MoAsP (Pca21)

MoAsP was derived from MoAs2 (C2) by relaxing it anew from a structure of space group Cmc21, then making a 2 + 2 superlattice of As and P (100) planes.

r2SCAN: meta-GGA DFT (our DFT code), gave the structure
HSE06: hybrid DFT (our DFT code), relaxed for itself
PBEsol: plane-wave DFT (VASP), relaxed for itself

Computing times, on virtual CPUs of a shared AMD EPYC server
Method | k-points | One run
r2SCAN (our DFT code) | 6×5×3 | 2.8 min on 2 CPUs
r2SCAN (VASP) | 6×5×3 | not given
PBEsol (VASP) | 6×5×3 | not given
OFR2 (VASP) | 6×5×3 | not given
HSE06 (our DFT code) | 6×5×3 | 3.5 min on 12 CPUs
One run is the wall time to compute the 24-atom cell from scratch, at fixed geometry with those k-points, plus any analysis of its bands, orbitals and charges, which differs between methods.

The formation energy's elemental references include orthorhombic P. HSE06 tends to make a metal's bands too wide and its moments too large, so a GGA is often nearer to measurement. The density of states is a broadened average over interpolated bands, and can be 20% or more from the value at the Fermi level itself.

data_MoAsP
_symmetry_space_group_name_H-M 'Pca21'
_symmetry_Int_Tables_number 29
_cell_length_a 11.462
_cell_length_b 6.48
_cell_length_c 5.144
_cell_angle_alpha 90
_cell_angle_beta 90
_cell_angle_gamma 90
loop_
_atom_site_label
_atom_site_fract_x
_atom_site_fract_y
_atom_site_fract_z
P1 0.5531 0.1216 0.3064
As1 0.0433 0.3717 0.2851
P2 0.8182 0.1239 0.1213
As2 0.317 0.3734 0.1226
Mo1 0.3449 0.1138 0.4971
Mo2 0.1587 0.6359 0.0007

Formation energy (eV/atom): r2SCAN gives −0.383, HSE06 gives −0.436, PBEsol gives −0.425
Volume per atom (Å³): r2SCAN gives 15.92, HSE06 gives 15.53, PBEsol gives 15.55
Density of states within 0.4 eV of E_F (states/eV per atom): r2SCAN gives 0.22, HSE06 gives 0.13, PBEsol gives 0.25

It has no band gap in r2SCAN, and the states at the Fermi level are mainly Mo d. It has none in HSE06 either.

At 0 K, the machine-learned potential PET-OMAD-S finds no imaginary vibration in a supercell of 48 atoms.